Relaxed structures: HfPdNi

Films of HfPdNi with (110) faces were cut to different thicknesses. Each has the bulk's composition, and bare surfaces. The in-plane lattice was held at the bulk's, and all atoms relaxed.

HfPdNi (I4mm), relaxed in PBEsol (VASP):
{"group": "I4mm", "cell": {"a": 3.273, "c": 8.429}, "sites": [["Hf", "2a", 0, 0, 0], ["Ni", "2a", 0, 0, 0.6528], ["Pd", "2a", 0, 0, 0.3255]]}

The (110) surface of HfPdNi (I4mm), 4.6 Å film, relaxed in r2SCAN (VASP):
6
Lattice="4.6502 0 0 -2.3251 4.2546 0 0 0 15.3147" pbc="T T F"
Hf 0 4.228 6.479
Pd 2.325 2.845 6.551
Ni 0 1.251 6.774
Ni 2.325 1.251 8.541
Pd 0 2.845 8.763
Hf 2.325 4.228 8.835

The (110) surface of HfPdNi (I4mm), 4.6 Å film, relaxed in PBEsol (VASP):
6
Lattice="4.6291 0 0 -2.3145 4.2145 0 0 0 15.3147" pbc="T T F"
Hf 0 4.188 6.475
Pd 2.315 2.816 6.566
Ni 0 1.241 6.768
Ni 2.315 1.241 8.547
Pd 0 2.816 8.749
Hf 2.315 4.188 8.84

The (110) surface of HfPdNi (I4mm), 6.9 Å film, relaxed in r2SCAN (VASP):
9
Lattice="4.6502 0 0 -2.3251 4.2546 0 0 0 17.6294" pbc="T T F"
Hf 0 4.254 6.51
Ni 0 1.279 6.649
Pd 2.325 2.775 6.592
Hf 0 0.009 8.815
Ni 2.325 1.262 8.815
Pd 0 2.833 8.815
Ni 0 1.279 10.98
Pd 2.325 2.775 11.038
Hf 0 4.254 11.119

The (110) surface of HfPdNi (I4mm), 6.9 Å film, relaxed in PBEsol (VASP):
9
Lattice="4.6291 0 0 -2.3145 4.2145 0 0 0 17.6294" pbc="T T F"
Hf 0 4.206 6.51
Pd 2.315 2.741 6.613
Ni 0 1.277 6.654
Hf 0 0.014 8.815
Ni 2.315 1.251 8.815
Pd 0 2.81 8.815
Ni 0 1.277 10.976
Pd 2.315 2.741 11.017
Hf 0 4.206 11.12

The (110) surface of HfPdNi (I4mm), 9.3 Å film, relaxed in r2SCAN (VASP):
12
Lattice="4.6502 0 0 -2.3251 4.2546 0 0 0 19.9442" pbc="T T F"
Hf 0 4.238 6.511
Pd 2.325 2.802 6.557
Ni 0 1.284 6.657
Ni 2.325 1.269 8.696
Hf 0 0.006 8.825
Pd 0 2.794 8.821
Hf 2.325 0.006 11.119
Pd 2.325 2.794 11.123
Ni 0 1.269 11.249
Ni 2.325 1.284 13.287
Pd 0 2.802 13.387
Hf 2.325 4.238 13.433

The (110) surface of HfPdNi (I4mm), 9.3 Å film, relaxed in PBEsol (VASP):
12
Lattice="4.6291 0 0 -2.3145 4.2145 0 0 0 19.9442" pbc="T T F"
Hf 0 4.193 6.516
Pd 2.315 2.769 6.578
Ni 0 1.28 6.668
Ni 2.315 1.261 8.708
Hf 0 0.005 8.83
Pd 0 2.769 8.826
Hf 2.315 0.005 11.114
Pd 2.315 2.769 11.118
Ni 0 1.261 11.236
Ni 2.315 1.28 13.276
Pd 0 2.769 13.366
Hf 2.315 4.193 13.429

The (110) surface of HfPdNi (I4mm), 11.6 Å film, relaxed in r2SCAN (VASP):
15
Lattice="4.6502 0 0 -2.3251 4.2546 0 0 0 22.2589" pbc="T T F"
Hf 0 4.241 6.501
Pd 2.325 2.804 6.555
Ni 0 1.285 6.67
Ni 2.325 1.272 8.685
Pd 0 2.803 8.815
Hf 2.325 4.251 8.828
Hf 2.325 0.022 11.129
Ni 0 1.289 11.129
Pd 2.325 2.746 11.129
Pd 0 2.803 13.444
Hf 2.325 4.251 13.43
Ni 2.325 1.272 13.574
Ni 0 1.285 15.589
Pd 2.325 2.804 15.704
Hf 0 4.241 15.758

The (110) surface of HfPdNi (I4mm), 11.6 Å film, relaxed in PBEsol (VASP):
15
Lattice="4.6291 0 0 -2.3145 4.2145 0 0 0 22.2589" pbc="T T F"
Hf 0 4.196 6.508
Pd 2.315 2.772 6.583
Ni 0 1.279 6.681
Ni 2.315 1.263 8.699
Pd 0 2.777 8.82
Hf 2.315 4.211 8.838
Hf 2.315 0.016 11.129
Ni 0 1.286 11.129
Pd 2.315 2.72 11.129
Pd 0 2.777 13.439
Hf 2.315 4.211 13.421
Ni 2.315 1.263 13.56
Ni 0 1.279 15.577
Pd 2.315 2.772 15.676
Hf 0 4.196 15.751
